Relaxed structures: SiGe

In SiGe, every Ge atom was replaced by C or Sn. Each began in the structure of SiGe, and the atoms and the lattice relaxed within its symmetry.

SiGe (Imm2), relaxed in WC (GPAW):
{"group": "Imm2", "cell": {"a": 3.928, "b": 6.789, "c": 6.8}, "sites": [["Ge", "4d", 0, 0.1834, 0.1786], ["Si", "4d", 0, 0.1744, 0.8214]]}

SiGe (Imm2), relaxed in r2SCAN+rVV10 (VASP):
{"group": "Imm2", "cell": {"a": 3.912, "b": 6.759, "c": 6.766}, "sites": [["Ge", "4d", 0, 0.1835, 0.1788], ["Si", "4d", 0, 0.175, 0.8212]]}

SiC (Imm2), relaxed in WC (GPAW):
{"group": "Imm2", "cell": {"a": 3.071, "b": 5.648, "c": 5.212}, "sites": [["C", "4d", 0, 0.1417, 0.1845], ["Si", "4d", 0, 0.2074, 0.8155]]}

SiC (Imm2), relaxed in r2SCAN+rVV10 (VASP):
{"group": "Imm2", "cell": {"a": 3.065, "b": 5.632, "c": 5.21}, "sites": [["C", "4d", 0, 0.1442, 0.1842], ["Si", "4d", 0, 0.2069, 0.8158]]}

SiSn (Imm2), relaxed in WC (GPAW):
{"group": "Imm2", "cell": {"a": 4.235, "b": 7.322, "c": 7.297}, "sites": [["Si", "4d", 0, 0.1617, 0.8211], ["Sn", "4d", 0, 0.1941, 0.1789]]}

SiSn (Imm2), relaxed in r2SCAN+rVV10 (VASP):
{"group": "Imm2", "cell": {"a": 4.239, "b": 7.33, "c": 7.294}, "sites": [["Si", "4d", 0, 0.1614, 0.8209], ["Sn", "4d", 0, 0.1943, 0.1791]]}
